Relaxed structures: Zr6IrSe2

In Zr6IrSe2, every Ir atom was replaced by Co, Ni or Pt. Each began in the structure of Zr6IrSe2, and the atoms and the lattice relaxed within its symmetry.

Zr6IrSe2 (P-62m), relaxed in optPBE-vdW (VASP):
{"group": "P-62m", "cell": {"a": 7.611, "c": 3.656}, "sites": [["Ir", "1a", 0, 0, 0], ["Se", "2d", "1/3", "2/3", 0.5], ["Zr", "3f", 0, 0.4137, 0], ["Zr", "3g", 0, 0.7438, 0.5]]}

Zr6CoSe2 (P-62m), relaxed in PBEsol (VASP):
{"group": "P-62m", "cell": {"a": 7.423, "c": 3.532}, "sites": [["Co", "1a", 0, 0, 0], ["Se", "2d", "1/3", "2/3", 0.5], ["Zr", "3f", 0, 0.4155, 0], ["Zr", "3g", 0, 0.754, 0.5]]}

Zr6CoSe2 (P-62m), relaxed in optPBE-vdW (VASP):
{"group": "P-62m", "cell": {"a": 7.546, "c": 3.586}, "sites": [["Co", "1a", 0, 0, 0], ["Se", "2d", "1/3", "2/3", 0.5], ["Zr", "3f", 0, 0.4143, 0], ["Zr", "3g", 0, 0.7548, 0.5]]}

Zr6NiSe2 (P-62m), relaxed in PBEsol (VASP):
{"group": "P-62m", "cell": {"a": 7.395, "c": 3.584}, "sites": [["Ni", "1a", 0, 0, 0], ["Se", "2d", "1/3", "2/3", 0.5], ["Zr", "3f", 0, 0.4158, 0], ["Zr", "3g", 0, 0.753, 0.5]]}

Zr6NiSe2 (P-62m), relaxed in optPBE-vdW (VASP):
{"group": "P-62m", "cell": {"a": 7.514, "c": 3.64}, "sites": [["Ni", "1a", 0, 0, 0], ["Se", "2d", "1/3", "2/3", 0.5], ["Zr", "3f", 0, 0.4148, 0], ["Zr", "3g", 0, 0.7537, 0.5]]}

Zr6PtSe2 (P-62m), relaxed in PBEsol (VASP):
{"group": "P-62m", "cell": {"a": 7.452, "c": 3.663}, "sites": [["Pt", "1a", 0, 0, 0], ["Se", "2d", "1/3", "2/3", 0.5], ["Zr", "3f", 0, 0.415, 0], ["Zr", "3g", 0, 0.7416, 0.5]]}

Zr6PtSe2 (P-62m), relaxed in optPBE-vdW (VASP):
{"group": "P-62m", "cell": {"a": 7.573, "c": 3.718}, "sites": [["Pt", "1a", 0, 0, 0], ["Se", "2d", "1/3", "2/3", 0.5], ["Zr", "3f", 0, 0.4145, 0], ["Zr", "3g", 0, 0.7423, 0.5]]}
